Relaxed structures: La2Zn5Al3

Hydrostatic pressure was applied to La2Zn5Al3. The atoms and the lattice relaxed at each pressure.

La2Zn5Al3 (P-4m2), relaxed in HSE06 (our DFT code):
{"group": "P-4m2", "cell": {"a": 4.356, "c": 10.699}, "sites": [["Al", "1d", 0, 0, 0.5], ["Al", "2g", 0, 0.5, 0.6411], ["La", "2g", 0, 0.5, 0.2474], ["Zn", "1a", 0, 0, 0], ["Zn", "1b", 0.5, 0.5, 0], ["Zn", "1c", 0.5, 0.5, 0.5], ["Zn", "2g", 0, 0.5, 0.8757]]}

La2Zn5Al3 (P-4m2), relaxed in HISS+SOC (our DFT code):
{"group": "P-4m2", "cell": {"a": 4.348, "c": 10.665}, "sites": [["Al", "1d", 0, 0, 0.5], ["Al", "2g", 0, 0.5, 0.6412], ["La", "2g", 0, 0.5, 0.2469], ["Zn", "1a", 0, 0, 0], ["Zn", "1b", 0.5, 0.5, 0], ["Zn", "1c", 0.5, 0.5, 0.5], ["Zn", "2g", 0, 0.5, 0.8763]]}

La2Zn5Al3 (P-4m2), at 1.5 GPa, relaxed in r2SCAN (our DFT code):
{"group": "P-4m2", "cell": {"a": 4.318, "c": 10.477}, "sites": [["Al", "1d", 0, 0, 0.5], ["Al", "2g", 0, 0.5, 0.6419], ["La", "2g", 0, 0.5, 0.2437], ["Zn", "1a", 0, 0, 0], ["Zn", "1b", 0.5, 0.5, 0], ["Zn", "1c", 0.5, 0.5, 0.5], ["Zn", "2g", 0, 0.5, 0.8786]]}

La2Zn5Al3 (P-4m2), at 1.5 GPa, relaxed in PBEsol (our DFT code):
{"group": "P-4m2", "cell": {"a": 4.274, "c": 10.419}, "sites": [["Al", "1d", 0, 0, 0.5], ["Al", "2g", 0, 0.5, 0.6435], ["La", "2g", 0, 0.5, 0.2428], ["Zn", "1a", 0, 0, 0], ["Zn", "1b", 0.5, 0.5, 0], ["Zn", "1c", 0.5, 0.5, 0.5], ["Zn", "2g", 0, 0.5, 0.8787]]}

La2Zn5Al3 (P-4m2), at 1.5 GPa, relaxed in SOGGA (VASP):
{"group": "P-4m2", "cell": {"a": 4.263, "c": 10.384}, "sites": [["Al", "1d", 0, 0, 0.5], ["Al", "2g", 0, 0.5, 0.644], ["La", "2g", 0, 0.5, 0.2427], ["Zn", "1a", 0, 0, 0], ["Zn", "1b", 0.5, 0.5, 0], ["Zn", "1c", 0.5, 0.5, 0.5], ["Zn", "2g", 0, 0.5, 0.879]]}

La2Zn5Al3 (P-4m2), at 1.5 GPa, relaxed in r2SCAN+SOC (our DFT code):
{"group": "P-4m2", "cell": {"a": 4.317, "c": 10.478}, "sites": [["Al", "1d", 0, 0, 0.5], ["Al", "2g", 0, 0.5, 0.642], ["La", "2g", 0, 0.5, 0.2437], ["Zn", "1a", 0, 0, 0], ["Zn", "1b", 0.5, 0.5, 0], ["Zn", "1c", 0.5, 0.5, 0.5], ["Zn", "2g", 0, 0.5, 0.8786]]}

La2Zn5Al3 (P-4m2), at 1.5 GPa, relaxed in HSE06 (our DFT code):
{"group": "P-4m2", "cell": {"a": 4.328, "c": 10.621}, "sites": [["Al", "1d", 0, 0, 0.5], ["Al", "2g", 0, 0.5, 0.6413], ["La", "2g", 0, 0.5, 0.2471], ["Zn", "1a", 0, 0, 0], ["Zn", "1b", 0.5, 0.5, 0], ["Zn", "1c", 0.5, 0.5, 0.5], ["Zn", "2g", 0, 0.5, 0.8759]]}

La2Zn5Al3 (P-4m2), at 1.5 GPa, relaxed in HISS+SOC (our DFT code):
{"group": "P-4m2", "cell": {"a": 4.323, "c": 10.577}, "sites": [["Al", "1d", 0, 0, 0.5], ["Al", "2g", 0, 0.5, 0.6415], ["La", "2g", 0, 0.5, 0.2465], ["Zn", "1a", 0, 0, 0], ["Zn", "1b", 0.5, 0.5, 0], ["Zn", "1c", 0.5, 0.5, 0.5], ["Zn", "2g", 0, 0.5, 0.8767]]}

La2Zn5Al3 (P-4m2), at 3 GPa, relaxed in r2SCAN (our DFT code):
{"group": "P-4m2", "cell": {"a": 4.294, "c": 10.407}, "sites": [["Al", "1d", 0, 0, 0.5], ["Al", "2g", 0, 0.5, 0.6421], ["La", "2g", 0, 0.5, 0.2436], ["Zn", "1a", 0, 0, 0], ["Zn", "1b", 0.5, 0.5, 0], ["Zn", "1c", 0.5, 0.5, 0.5], ["Zn", "2g", 0, 0.5, 0.8787]]}

La2Zn5Al3 (P-4m2), at 3 GPa, relaxed in PBEsol (our DFT code):
{"group": "P-4m2", "cell": {"a": 4.251, "c": 10.356}, "sites": [["Al", "1d", 0, 0, 0.5], ["Al", "2g", 0, 0.5, 0.6436], ["La", "2g", 0, 0.5, 0.2428], ["Zn", "1a", 0, 0, 0], ["Zn", "1b", 0.5, 0.5, 0], ["Zn", "1c", 0.5, 0.5, 0.5], ["Zn", "2g", 0, 0.5, 0.8787]]}

La2Zn5Al3 (P-4m2), at 3 GPa, relaxed in SOGGA (VASP):
{"group": "P-4m2", "cell": {"a": 4.24, "c": 10.324}, "sites": [["Al", "1d", 0, 0, 0.5], ["Al", "2g", 0, 0.5, 0.6441], ["La", "2g", 0, 0.5, 0.2427], ["Zn", "1a", 0, 0, 0], ["Zn", "1b", 0.5, 0.5, 0], ["Zn", "1c", 0.5, 0.5, 0.5], ["Zn", "2g", 0, 0.5, 0.879]]}

La2Zn5Al3 (P-4m2), at 3 GPa, relaxed in r2SCAN+SOC (our DFT code):
{"group": "P-4m2", "cell": {"a": 4.293, "c": 10.409}, "sites": [["Al", "1d", 0, 0, 0.5], ["Al", "2g", 0, 0.5, 0.6421], ["La", "2g", 0, 0.5, 0.2436], ["Zn", "1a", 0, 0, 0], ["Zn", "1b", 0.5, 0.5, 0], ["Zn", "1c", 0.5, 0.5, 0.5], ["Zn", "2g", 0, 0.5, 0.8787]]}

La2Zn5Al3 (P-4m2), at 3 GPa, relaxed in HSE06 (our DFT code):
{"group": "P-4m2", "cell": {"a": 4.306, "c": 10.53}, "sites": [["Al", "1d", 0, 0, 0.5], ["Al", "2g", 0, 0.5, 0.6416], ["La", "2g", 0, 0.5, 0.2465], ["Zn", "1a", 0, 0, 0], ["Zn", "1b", 0.5, 0.5, 0], ["Zn", "1c", 0.5, 0.5, 0.5], ["Zn", "2g", 0, 0.5, 0.8763]]}

La2Zn5Al3 (P-4m2), at 3 GPa, relaxed in HISS+SOC (our DFT code):
{"group": "P-4m2", "cell": {"a": 4.305, "c": 10.471}, "sites": [["Al", "1d", 0, 0, 0.5], ["Al", "2g", 0, 0.5, 0.6418], ["La", "2g", 0, 0.5, 0.2458], ["Zn", "1a", 0, 0, 0], ["Zn", "1b", 0.5, 0.5, 0], ["Zn", "1c", 0.5, 0.5, 0.5], ["Zn", "2g", 0, 0.5, 0.8774]]}

La2Zn5Al3 (P-4m2), at 4.5 GPa, relaxed in r2SCAN (our DFT code):
{"group": "P-4m2", "cell": {"a": 4.272, "c": 10.347}, "sites": [["Al", "1d", 0, 0, 0.5], ["Al", "2g", 0, 0.5, 0.6422], ["La", "2g", 0, 0.5, 0.2436], ["Zn", "1a", 0, 0, 0], ["Zn", "1b", 0.5, 0.5, 0], ["Zn", "1c", 0.5, 0.5, 0.5], ["Zn", "2g", 0, 0.5, 0.8788]]}

La2Zn5Al3 (P-4m2), at 4.5 GPa, relaxed in PBEsol (our DFT code):
{"group": "P-4m2", "cell": {"a": 4.229, "c": 10.299}, "sites": [["Al", "1d", 0, 0, 0.5], ["Al", "2g", 0, 0.5, 0.6437], ["La", "2g", 0, 0.5, 0.2427], ["Zn", "1a", 0, 0, 0], ["Zn", "1b", 0.5, 0.5, 0], ["Zn", "1c", 0.5, 0.5, 0.5], ["Zn", "2g", 0, 0.5, 0.8787]]}

La2Zn5Al3 (P-4m2), at 4.5 GPa, relaxed in SOGGA (VASP):
{"group": "P-4m2", "cell": {"a": 4.218, "c": 10.27}, "sites": [["Al", "1d", 0, 0, 0.5], ["Al", "2g", 0, 0.5, 0.6442], ["La", "2g", 0, 0.5, 0.2426], ["Zn", "1a", 0, 0, 0], ["Zn", "1b", 0.5, 0.5, 0], ["Zn", "1c", 0.5, 0.5, 0.5], ["Zn", "2g", 0, 0.5, 0.879]]}

La2Zn5Al3 (P-4m2), at 4.5 GPa, relaxed in r2SCAN+SOC (our DFT code):
{"group": "P-4m2", "cell": {"a": 4.271, "c": 10.347}, "sites": [["Al", "1d", 0, 0, 0.5], ["Al", "2g", 0, 0.5, 0.6423], ["La", "2g", 0, 0.5, 0.2435], ["Zn", "1a", 0, 0, 0], ["Zn", "1b", 0.5, 0.5, 0], ["Zn", "1c", 0.5, 0.5, 0.5], ["Zn", "2g", 0, 0.5, 0.8788]]}

La2Zn5Al3 (P-4m2), at 4.5 GPa, relaxed in HSE06 (our DFT code):
{"group": "P-4m2", "cell": {"a": 4.288, "c": 10.431}, "sites": [["Al", "1d", 0, 0, 0.5], ["Al", "2g", 0, 0.5, 0.6419], ["La", "2g", 0, 0.5, 0.2459], ["Zn", "1a", 0, 0, 0], ["Zn", "1b", 0.5, 0.5, 0], ["Zn", "1c", 0.5, 0.5, 0.5], ["Zn", "2g", 0, 0.5, 0.877]]}

La2Zn5Al3 (P-4m2), at 4.5 GPa, relaxed in HISS+SOC (our DFT code):
{"group": "P-4m2", "cell": {"a": 4.285, "c": 10.394}, "sites": [["Al", "1d", 0, 0, 0.5], ["Al", "2g", 0, 0.5, 0.642], ["La", "2g", 0, 0.5, 0.2455], ["Zn", "1a", 0, 0, 0], ["Zn", "1b", 0.5, 0.5, 0], ["Zn", "1c", 0.5, 0.5, 0.5], ["Zn", "2g", 0, 0.5, 0.8778]]}
